Relaxed structures: Ti2Ta3Nb3

In Ti2Ta3Nb3, every Nb atom was replaced by V or Hf. Each began in the structure of Ti2Ta3Nb3, and the atoms and the lattice relaxed within its symmetry.

Ti2Ta3Nb3 (Immm), relaxed in PBEsol (VASP):
{"group": "Immm", "cell": {"a": 3.279, "b": 4.57, "c": 18.462}, "sites": [["Nb", "2c", 0, 0, 0.5], ["Nb", "4j", 0, 0.5, 0.374], ["Ta", "2a", 0, 0, 0], ["Ta", "4j", 0, 0.5, 0.1271], ["Ti", "4i", 0, 0, 0.2476]]}

Ti2Ta3Nb3 (Immm), relaxed in SG4 (VASP):
{"group": "Immm", "cell": {"a": 3.284, "b": 4.58, "c": 18.484}, "sites": [["Nb", "2c", 0, 0, 0.5], ["Nb", "4j", 0, 0.5, 0.3743], ["Ta", "2a", 0, 0, 0], ["Ta", "4j", 0, 0.5, 0.1269], ["Ti", "4i", 0, 0, 0.2475]]}

Ti2Ta3V3 (Immm), relaxed in PBEsol (VASP):
{"group": "Immm", "cell": {"a": 3.142, "b": 4.411, "c": 18.028}, "sites": [["Ta", "2a", 0, 0, 0], ["Ta", "4j", 0, 0.5, 0.1246], ["Ti", "4i", 0, 0, 0.2389], ["V", "2c", 0, 0, 0.5], ["V", "4j", 0, 0.5, 0.3807]]}

Ti2Ta3V3 (Immm), relaxed in SG4 (VASP):
{"group": "Immm", "cell": {"a": 3.147, "b": 4.425, "c": 18.056}, "sites": [["Ta", "2a", 0, 0, 0], ["Ta", "4j", 0, 0.5, 0.1246], ["Ti", "4i", 0, 0, 0.2388], ["V", "2c", 0, 0, 0.5], ["V", "4j", 0, 0.5, 0.3808]]}

Ti2Ta3Hf3 (Immm), unstable to distortion according to a learned potential, relaxed in PBEsol (VASP):
{"group": "Immm", "cell": {"a": 3.384, "b": 4.733, "c": 18.622}, "sites": [["Hf", "2c", 0, 0, 0.5], ["Hf", "4j", 0, 0.5, 0.3712], ["Ta", "2a", 0, 0, 0], ["Ta", "4j", 0, 0.5, 0.128], ["Ti", "4i", 0, 0, 0.2566]]}

Ti2Ta3Hf3 (Immm), unstable to distortion according to a learned potential, relaxed in SG4 (VASP):
{"group": "Immm", "cell": {"a": 3.389, "b": 4.744, "c": 18.695}, "sites": [["Hf", "2c", 0, 0, 0.5], ["Hf", "4j", 0, 0.5, 0.3712], ["Ta", "2a", 0, 0, 0], ["Ta", "4j", 0, 0.5, 0.1276], ["Ti", "4i", 0, 0, 0.2569]]}

Ti2Ta3V3 (Immm), held on the lattice of Ti2Ta3Nb3, relaxed in r2SCAN (VASP):
{"group": "Immm", "cell": {"a": 3.323, "b": 4.571, "c": 18.776}, "sites": [["Ta", "2a", 0, 0, 0], ["Ta", "4j", 0, 0.5, 0.123], ["Ti", "4i", 0, 0, 0.2358], ["V", "2c", 0, 0, 0.5], ["V", "4j", 0, 0.5, 0.3834]]}

Ti2Ta3V3 (Immm), held on the lattice of Ti2Ta3Nb3, relaxed in PBEsol (VASP):
{"group": "Immm", "cell": {"a": 3.278, "b": 4.57, "c": 18.466}, "sites": [["Ta", "2a", 0, 0, 0], ["Ta", "4j", 0, 0.5, 0.1229], ["Ti", "4i", 0, 0, 0.2373], ["V", "2c", 0, 0, 0.5], ["V", "4j", 0, 0.5, 0.383]]}

Ti2Ta3V3 (Immm), held on the lattice of Ti2Ta3Nb3, relaxed in SG4 (VASP):
{"group": "Immm", "cell": {"a": 3.284, "b": 4.58, "c": 18.483}, "sites": [["Ta", "2a", 0, 0, 0], ["Ta", "4j", 0, 0.5, 0.1229], ["Ti", "4i", 0, 0, 0.2373], ["V", "2c", 0, 0, 0.5], ["V", "4j", 0, 0.5, 0.3831]]}
